Relaxed structures: Mg2Cu

The crystal structure of Mg2Cu was changed from P-3m1 to I4/mmm or P4/mmm. The composition was held, and the atoms and the lattice relaxed within each structure's symmetry.

Mg2Cu (P-3m1), unstable to distortion according to a learned potential, relaxed in WC (GPAW):
{"group": "P-3m1", "cell": {"a": 3.033, "c": 13.807}, "sites": [["Cu", "2d", "1/3", "2/3", 0.9373], ["Mg", "2c", 0, 0, 0.2101], ["Mg", "2d", "1/3", "2/3", 0.4037]]}

Mg2Cu (P-3m1), unstable to distortion according to a learned potential, relaxed in vdW-DF2 (VASP):
{"group": "P-3m1", "cell": {"a": 3.136, "c": 13.819}, "sites": [["Cu", "2d", "1/3", "2/3", 0.9336], ["Mg", "2c", 0, 0, 0.2144], ["Mg", "2d", "1/3", "2/3", 0.4048]]}

Mg2Cu (P-3m1), unstable to distortion according to a learned potential, relaxed in LDA (SIESTA):
{"group": "P-3m1", "cell": {"a": 2.955, "c": 13.696}, "sites": [["Cu", "2d", "1/3", "2/3", 0.9365], ["Mg", "2c", 0, 0, 0.2111], ["Mg", "2d", "1/3", "2/3", 0.4038]]}

Mg2Cu (Fm-3m), relaxed in r2SCAN (VASP):
{"group": "Fm-3m", "cell": {"a": 6.23}, "sites": [["Cu", "4b", 0, 0, 0.5], ["Mg", "8c", 0.25, 0.25, 0.25]]}

Mg2Cu (Fm-3m), relaxed in PBEsol (VASP):
{"group": "Fm-3m", "cell": {"a": 6.217}, "sites": [["Cu", "4b", 0, 0, 0.5], ["Mg", "8c", 0.25, 0.25, 0.25]]}

Mg2Cu (Fm-3m), relaxed in WC (GPAW):
{"group": "Fm-3m", "cell": {"a": 6.218}, "sites": [["Cu", "4b", 0, 0, 0.5], ["Mg", "8c", 0.25, 0.25, 0.25]]}

Mg2Cu (Fm-3m), relaxed in vdW-DF2 (VASP):
{"group": "Fm-3m", "cell": {"a": 6.365}, "sites": [["Cu", "4b", 0, 0, 0.5], ["Mg", "8c", 0.25, 0.25, 0.25]]}

Mg2Cu (Fm-3m), relaxed in LDA (SIESTA):
{"group": "Fm-3m", "cell": {"a": 6.13}, "sites": [["Cu", "4b", 0, 0, 0.5], ["Mg", "8c", 0.25, 0.25, 0.25]]}

Mg2Cu (P4/mmm), unstable to distortion according to a learned potential, relaxed in r2SCAN (VASP):
{"group": "P4/mmm", "cell": {"a": 4.535, "c": 2.886}, "sites": [["Cu", "1a", 0, 0, 0], ["Mg", "2e", 0, 0.5, 0.5]]}

Mg2Cu (P4/mmm), unstable to distortion according to a learned potential, relaxed in PBEsol (VASP):
{"group": "P4/mmm", "cell": {"a": 4.517, "c": 2.89}, "sites": [["Cu", "1a", 0, 0, 0], ["Mg", "2e", 0, 0.5, 0.5]]}

Mg2Cu (P4/mmm), unstable to distortion according to a learned potential, relaxed in WC (GPAW):
{"group": "P4/mmm", "cell": {"a": 4.512, "c": 2.899}, "sites": [["Cu", "1a", 0, 0, 0], ["Mg", "2e", 0, 0.5, 0.5]]}

Mg2Cu (P4/mmm), unstable to distortion according to a learned potential, relaxed in vdW-DF2 (VASP):
{"group": "P4/mmm", "cell": {"a": 4.6, "c": 2.998}, "sites": [["Cu", "1a", 0, 0, 0], ["Mg", "2e", 0, 0.5, 0.5]]}

Mg2Cu (P4/mmm), unstable to distortion according to a learned potential, relaxed in LDA (SIESTA):
{"group": "P4/mmm", "cell": {"a": 4.457, "c": 2.826}, "sites": [["Cu", "1a", 0, 0, 0], ["Mg", "2e", 0, 0.5, 0.5]]}
